Relaxed structures: Li2GeTeO6

One point defect at a time was put into Li2GeTeO6: Te-on-Li antisite (3-fold site); Ge vacancy; Te vacancy. The perfect cell has 40 atoms. Its lattice was held, and the atoms relaxed.

A neutral Te-on-Li antisite (3-fold site) in Li2GeTeO6 (R3), 40-atom cell, relaxed in PBE (VASP):
{"group": "R3", "cell": {"a": 10.121, "c": 13.243}, "sites": [["Ge", "3a", 0, 0, 0.003], ["Ge", "9b", 0.1709, 0.823, 0.3349], ["Li", "3a", 0, 0, 0.7966], ["Li", "9b", 0.1675, 0.3353, 0.1155], ["Li", "9b", 0.1722, 0.3451, 0.6173], ["O", "9b", 0.0006, 0.6867, 0.7455], ["O", "9b", 0.0025, 0.7937, 0.2437], ["O", "9b", 0.0052, 0.1785, 0.7359], ["O", "9b", 0.0166, 0.1676, 0.3826], ["O", "9b", 0.0173, 0.8621, 0.9097], ["O", "9b", 0.0192, 0.3335, 0.2293], ["O", "9b", 0.1677, 0.679, 0.2488], ["O", "9b", 0.1715, 0.0226, 0.0751], ["Te", "3a", 0, 0, 0.2833], ["Te", "3a", 0, 0, 0.5201], ["Te", "9b", 0.01, 0.5005, 0.4966]]}

A neutral Ge vacancy in Li2GeTeO6 (R3), 40-atom cell, spin-polarized, relaxed in PBE (VASP):
{"group": "R3", "cell": {"a": 10.121, "c": 13.243}, "sites": [["Ge", "9b", 0.0009, 0.4996, 0], ["Li", "3a", 0, 0, 0.284], ["Li", "3a", 0, 0, 0.8178], ["Li", "9b", 0.1654, 0.8305, 0.1154], ["Li", "9b", 0.1677, 0.826, 0.6169], ["O", "9b", 0.0001, 0.3151, 0.248], ["O", "9b", 0.0008, 0.1866, 0.7423], ["O", "9b", 0.0055, 0.6855, 0.7332], ["O", "9b", 0.0132, 0.8457, 0.8983], ["O", "9b", 0.0151, 0.8269, 0.2344], ["O", "9b", 0.0175, 0.1609, 0.4065], ["O", "9b", 0.1676, 0.4773, 0.7364], ["O", "9b", 0.1767, 0.151, 0.5727], ["Te", "3a", 0, 0, 0.4994], ["Te", "9b", 0.1665, 0.83, 0.8312]]}

A neutral Te vacancy in Li2GeTeO6 (R3), 40-atom cell, spin-polarized, relaxed in PBE (VASP):
{"group": "R3", "cell": {"a": 10.121, "c": 13.243}, "sites": [["Ge", "3a", 0, 0, 0.0028], ["Ge", "9b", 0.1717, 0.8261, 0.337], ["Li", "3a", 0, 0, 0.3148], ["Li", "3a", 0, 0, 0.7923], ["Li", "9b", 0.0014, 0.499, 0.2792], ["Li", "9b", 0.1665, 0.343, 0.1234], ["O", "9b", 0.0018, 0.3175, 0.2359], ["O", "9b", 0.0092, 0.814, 0.2399], ["O", "9b", 0.0098, 0.178, 0.386], ["O", "9b", 0.0135, 0.8564, 0.9079], ["O", "9b", 0.0164, 0.185, 0.7338], ["O", "9b", 0.0181, 0.6726, 0.414], ["O", "9b", 0.1702, 0.6981, 0.2401], ["O", "9b", 0.1746, 0.0259, 0.0722], ["Te", "9b", 0.0016, 0.5055, 0.4973]]}
